Relaxed structures: Ga5AlP5Sb

The amount of Sn in Ga5AlP5Sb was varied, by putting it in place of one P atom (site 2 of 5) in cells of 24 and 12 atoms. In each cell the atoms and the lattice relaxed.

Ga5AlP5Sb (Pmm2), relaxed in PBEsol+D3 (GPAW):
{"group": "Pmm2", "cell": {"a": 3.933, "b": 3.934, "c": 16.669}, "sites": [["Al", "1a", 0, 0, 0.6509], ["Ga", "1a", 0, 0, 0.0094], ["Ga", "1a", 0, 0, 0.33], ["Ga", "1d", 0.5, 0.5, 0.1697], ["Ga", "1d", 0.5, 0.5, 0.4904], ["Ga", "1d", 0.5, 0.5, 0.8489], ["P", "1b", 0, 0.5, 0.0895], ["P", "1b", 0, 0.5, 0.4102], ["P", "1c", 0.5, 0, 0.2499], ["P", "1c", 0.5, 0, 0.5714], ["P", "1c", 0.5, 0, 0.9291], ["Sb", "1b", 0, 0.5, 0.7507]]}

Ga5AlP5Sb (Pmm2), relaxed in LDA (CP2K):
{"group": "Pmm2", "cell": {"a": 3.901, "b": 3.902, "c": 16.542}, "sites": [["Al", "1a", 0, 0, 0.3491], ["Ga", "1a", 0, 0, 0.6702], ["Ga", "1a", 0, 0, 0.9903], ["Ga", "1d", 0.5, 0.5, 0.1503], ["Ga", "1d", 0.5, 0.5, 0.5102], ["Ga", "1d", 0.5, 0.5, 0.8303], ["P", "1b", 0, 0.5, 0.0705], ["P", "1b", 0, 0.5, 0.4293], ["P", "1b", 0, 0.5, 0.7502], ["P", "1c", 0.5, 0, 0.5902], ["P", "1c", 0.5, 0, 0.9103], ["Sb", "1c", 0.5, 0, 0.249]]}

Sn substituting for P (site 2 of 5) in Ga5AlP5Sb (Pmm2), 10% Sn, relaxed in r2SCAN (our DFT code):
24
Lattice="-3.9615 3.9343 0 3.9615 3.9343 0 0 -3.9343 -17.1451" pbc="T T T"
Ga 0 0.021 -17
Ga 0 3.914 -17
P 0 -1.967 -15.704
P 0 1.967 -15.632
Ga -2.022 1.967 -14.33
Ga 2.022 1.967 -14.33
P -1.981 0 -12.988
P 1.981 0 -12.988
Ga 0 0.1 -11.643
Ga 0 3.835 -11.643
Sn 0 -1.967 -10.113
P 0 1.967 -10.115
Ga -1.878 1.967 -8.623
Ga 1.878 1.967 -8.623
P -1.981 3.934 -7.238
P 1.981 3.934 -7.238
Al 0 -0.052 -5.921
Al 0 3.986 -5.921
Sb 0 1.967 -4.237
Sb 0 5.901 -4.146
Ga -1.953 1.967 -2.528
Ga 1.953 1.967 -2.528
P -1.981 3.934 -1.198
P 1.981 3.934 -1.198

Sn substituting for P (site 2 of 5) in Ga5AlP5Sb (Pmm2), 10% Sn, relaxed in PBEsol (our DFT code):
24
Lattice="-3.9519 3.9168 0 3.9519 3.9168 0 0 -3.9168 -17.1136" pbc="T T T"
Ga 0 0.026 -16.966
Ga 0 3.891 -16.966
P 0 -1.958 -15.678
P 0 1.958 -15.592
Ga -2.021 1.958 -14.302
Ga 2.021 1.958 -14.302
P -1.976 0 -12.961
P 1.976 0 -12.961
Ga 0 0.101 -11.623
Ga 0 3.815 -11.623
Sn 0 -1.958 -10.091
P 0 1.958 -10.099
Ga -1.868 1.958 -8.614
Ga 1.868 1.958 -8.614
P -1.976 3.917 -7.235
P 1.976 3.917 -7.235
Al 0 -0.064 -5.918
Al 0 3.98 -5.918
Sb 0 1.958 -4.238
Sb 0 5.875 -4.122
Ga -1.938 1.958 -2.518
Ga 1.938 1.958 -2.518
P -1.976 3.917 -1.19
P 1.976 3.917 -1.19

Sn substituting for P (site 2 of 5) in Ga5AlP5Sb (Pmm2), 10% Sn, relaxed in HSE06 (our DFT code) (doubtful: the k-mesh, or the interpolation on it, may be too coarse):
24
Lattice="-3.9326 3.9759 0 3.9326 3.9759 0 0 -3.9759 -17.1864" pbc="T T T"
Ga 0 0.022 -17.048
Ga 0 3.954 -17.048
P 0 -1.988 -15.763
P 0 1.988 -15.686
Ga -2.01 1.988 -14.371
Ga 2.01 1.988 -14.371
P -1.966 0 -13.04
P 1.966 0 -13.04
Ga 0 0.101 -11.675
Ga 0 3.874 -11.675
Sn 0 -1.988 -10.185
P 0 1.988 -10.161
Ga -1.86 1.988 -8.586
Ga 1.86 1.988 -8.586
P -1.966 3.976 -7.234
P 1.966 3.976 -7.234
Al 0 -0.047 -5.886
Al 0 4.023 -5.886
Sb 0 1.988 -4.259
Sb 0 5.964 -4.173
Ga -1.938 1.988 -2.539
Ga 1.938 1.988 -2.539
P -1.966 3.976 -1.219
P 1.966 3.976 -1.219

Sn substituting for P (site 2 of 5) in Ga5AlP5Sb (Pmm2), 10% Sn, relaxed in LDA (CP2K):
24
Lattice="-3.921 3.8912 0 3.921 3.8912 0 0 -3.8912 -16.9663" pbc="T T T"
Ga 0 0.023 -16.821
Ga 0 3.868 -16.821
P 0 -1.946 -15.539
P 0 1.946 -15.46
Ga -2.003 1.946 -14.174
Ga 2.003 1.946 -14.174
P -1.961 0 -12.842
P 1.961 0 -12.842
Ga 0 0.094 -11.511
Ga 0 3.797 -11.511
Sn 0 -1.946 -10.005
P 0 1.946 -10.008
Ga -1.863 1.946 -8.544
Ga 1.863 1.946 -8.544
P -1.961 3.891 -7.173
P 1.961 3.891 -7.173
Al 0 -0.056 -5.864
Al 0 3.948 -5.864
Sb 0 1.946 -4.205
Sb 0 5.837 -4.102
Ga -1.928 1.946 -2.506
Ga 1.928 1.946 -2.506
P -1.961 3.891 -1.187
P 1.961 3.891 -1.187

Sn substituting for P (site 2 of 5) in Ga5AlP5Sb (Pmm2), 20% Sn, relaxed in r2SCAN (our DFT code):
12
Lattice="0 -3.9266 0 -3.9777 0 0 0 0 -17.5841" pbc="T T T"
Ga 0 0 -17.48
P 0 -1.963 -16.145
Ga -1.989 -1.963 -14.815
P -1.989 0 -13.467
Ga 0 0 -12.143
Sn 0 -1.963 -10.362
Ga -1.989 -1.963 -8.645
P -1.989 0 -7.269
Al 0 0 -5.962
Sb 0 -1.963 -4.214
Ga -1.989 -1.963 -2.566
P -1.989 0 -1.23

Sn substituting for P (site 2 of 5) in Ga5AlP5Sb (Pmm2), 20% Sn, relaxed in PBEsol (our DFT code):
12
Lattice="0 -3.9037 0 -3.9658 0 0 0 0 -17.5763" pbc="T T T"
Ga 0 0 -17.466
P 0 -1.952 -16.131
Ga -1.983 -1.952 -14.805
P -1.983 0 -13.457
Ga 0 0 -12.138
Sn 0 -1.952 -10.366
Ga -1.983 -1.952 -8.654
P -1.983 0 -7.277
Al 0 0 -5.973
Sb 0 -1.952 -4.203
Ga -1.983 -1.952 -2.554
P -1.983 0 -1.22

Sn substituting for P (site 2 of 5) in Ga5AlP5Sb (Pmm2), 20% Sn, relaxed in PBEsol+D3 (GPAW):
12
Lattice="0 -3.9024 0 -3.9614 0 0 0 0 -17.5661" pbc="T T T"
Ga 0 0 -17.465
P 0 -1.951 -16.122
Ga -1.981 -1.951 -14.791
P -1.981 0 -13.435
Ga 0 0 -12.105
Sn 0 -1.951 -10.348
Ga -1.981 -1.951 -8.651
P -1.981 0 -7.261
Al 0 0 -5.969
Sb 0 -1.951 -4.219
Ga -1.981 -1.951 -2.58
P -1.981 0 -1.234

Sn substituting for P (site 2 of 5) in Ga5AlP5Sb (Pmm2), 20% Sn, relaxed in HSE06 (VASP):
12
Lattice="0 -3.9252 0 -3.9781 0 0 0 0 -17.6241" pbc="T T T"
Ga 0 0 -17.533
P 0 -1.963 -16.192
Ga -1.989 -1.963 -14.862
P -1.989 0 -13.508
Ga 0 0 -12.182
Sn 0 -1.963 -10.366
Ga -1.989 -1.963 -8.635
P -1.989 0 -7.266
Al 0 0 -5.956
Sb 0 -1.963 -4.23
Ga -1.989 -1.963 -2.584
P -1.989 0 -1.243

Sn substituting for P (site 2 of 5) in Ga5AlP5Sb (Pmm2), 20% Sn, relaxed in LDA (CP2K):
12
Lattice="0 -3.8774 0 -3.937 0 0 0 0 -17.3941" pbc="T T T"
Ga 0 0 -17.285
P 0 -1.939 -15.959
Ga -1.968 -1.939 -14.641
P -1.968 0 -13.301
Ga 0 0 -11.99
Sn 0 -1.939 -10.256
Ga -1.968 -1.939 -8.581
P -1.968 0 -7.21
Al 0 0 -5.916
Sb 0 -1.939 -4.171
Ga -1.968 -1.939 -2.539
P -1.968 0 -1.213
